Sc2Zn2AlInO8 (Cm)

Sc2Zn2AlInO8 was derived from ScZnInO4 (R3m; itself made from InGaZnO4 by substitution) by replacing 50% of the In by Al in an ordered pattern.

PBEsol: plane-wave DFT (Quantum ESPRESSO), gave the structure
mBJ: DFT with a model potential (VASP), at the PBEsol geometry
SevenNet-l3i5: machine-learned potential, relaxed for itself

Computing times, on virtual CPUs of a shared server
Method | k-points | One run
PBEsol (Quantum ESPRESSO) | 7×4×7 | 3.9 min on 8 CPUs
mBJ (VASP) | 7×4×7 | not given
SevenNet-l3i5 | n/a | 1.1 s on 1 CPU
One run is the wall time to compute the 14-atom cell from scratch, at fixed geometry with those k-points, plus any analysis of its bands, orbitals and charges, which differs between methods.

A machine-learned potential finds that this structure, once disturbed, distorts and gains at least 12 meV per atom.

The crystal is monoclinic (Cm). Its primitive cell in fractional coordinates:
a, b, c = 3.314, 5.751, 8.916 Å; α, β, γ = 96.59°, 100.71°, 90°
O 0.5531 0.8751 0.1061
O 0.0499 0.3211 0.0997
O 0.4424 0.1203 0.8848
O 0.9435 0.682 0.887
O 0.8159 0.9384 0.6318
O 0.3289 0.4438 0.6578
O 0.2011 0.0692 0.4022
O 0.6976 0.5623 0.3953
Sc 0.3241 0.1064 0.6482
Sc 0.8195 0.6083 0.6389
Zn 0.6651 0.8937 0.3302
Zn 0.1631 0.3793 0.3263
Al 0.9985 0.9977 0.9971
In 0.4973 0.5023 0.9946

Band gap (eV): PBEsol gives 2.00, mBJ gives 3.61
Formation energy (eV/atom): PBEsol gives −2.412, SevenNet-l3i5 gives −2.338
Volume per atom (Å³): PBEsol gives 11.84, SevenNet-l3i5 gives 12.32
Harmonic-mean electron mass (m_e): mBJ gives 0.422

In PBEsol the gap is direct in this ordered cell; the valence edge is mainly O p. Local-orbital PBE in the program CP2K disagrees on the harmonic-mean electron mass, giving 0.291 m_e. RevPBE in the program VASP disagrees on the harmonic-mean electron mass, giving 0.299 m_e.

At 0 K, SevenNet-l3i5 finds it unstable, with imaginary vibration at the zone centre (down to 74i cm⁻¹).